Orthorhombic Sc2Ni2Sn from first principles

This crystal was modelled from Zr2Co2Sn (Cmmm) by replacing Co by Ni, then replacing Zr by Sc.

Method
The geometry is from r2SCAN (500 eV cutoff) under symmetry constraints. Values from the hybrid HSE06, PBEsol and the machine-learned potential PET-OMat-S follow a separate relaxation.

Computing times, on virtual CPUs of a shared AMD EPYC server
Method | k-points | One run
r2SCAN | 10×10×12 | 78 s on 1 CPU
PBEsol | 10×10×12 | 56 s on 1 CPU
r2SCAN (second run) | 10×10×12 | 45 s on 1 CPU
HSE06 | 8×8×10 | 48 s on 6 CPUs
PET-OMat-S | n/a | under 1 s on 1 CPU
PBEsol+DMFT (w2dynamics) | 10×10×10 | not given
One run is the wall time to compute the 5-atom cell from scratch, at fixed geometry with those k-points, plus any analysis of its bands, orbitals and charges, which differs between methods. DMFT's k-points and times are for primitive cells, which can have fewer atoms, and one run covers its bands and all the iterations of its loop.

The properties listed below are for a state with no moment on Ni. HSE06 tends to make a metal's bands too wide and its moments too large, so a GGA is often nearer to measurement. The density of states is a broadened average over interpolated bands, and can be 20% or more from the value at the Fermi level itself.

Structure
The crystal is orthorhombic (Cmmm). Its primitive cell in fractional coordinates:
a, b, c = 6.962, 6.962, 3.32 Å; α, β, γ = 90°, 90°, 147.42°
Ni 0.6958 0.3042 0.5
Ni 0.3042 0.6958 0.5
Sc 0.8596 0.1404 0
Sc 0.1404 0.8596 0
Sn 0.5 0.5 0.5

Properties
Formation energy (eV/atom): r2SCAN gives −0.606, HSE06 gives −0.641, PBEsol gives −0.635, PET-OMat-S gives −0.612
Volume per atom (Å³): r2SCAN gives 17.33, HSE06 gives 17.29, PBEsol gives 16.93, PET-OMat-S gives 17.52
Bulk modulus (GPa): PBEsol gives 104, PET-OMat-S gives 94
Density of states at E_F (states/eV per atom): r2SCAN gives 0.61, HSE06 gives 0.39, PBEsol gives 0.66
Highest phonon at Γ (cm⁻¹): r2SCAN gives 231, HSE06 gives 225, PBEsol gives 238, PET-OMat-S gives 233

It has no band gap in r2SCAN, and the states at the Fermi level are mainly Sc d and Ni d. It has none in HSE06 either. Dynamical mean-field theory (PBEsol+DMFT in w2dynamics; U = 8.5 eV and J = 0.93 eV on Ni d) describes the paramagnet at 600 K. Such results depend on U and J. The paramagnet is a Fermi liquid. It has a mass enhancement of 1.1 and no large unscreened d moment.

Stability
At 0 K, r2SCAN finds no imaginary vibration at the zone centre.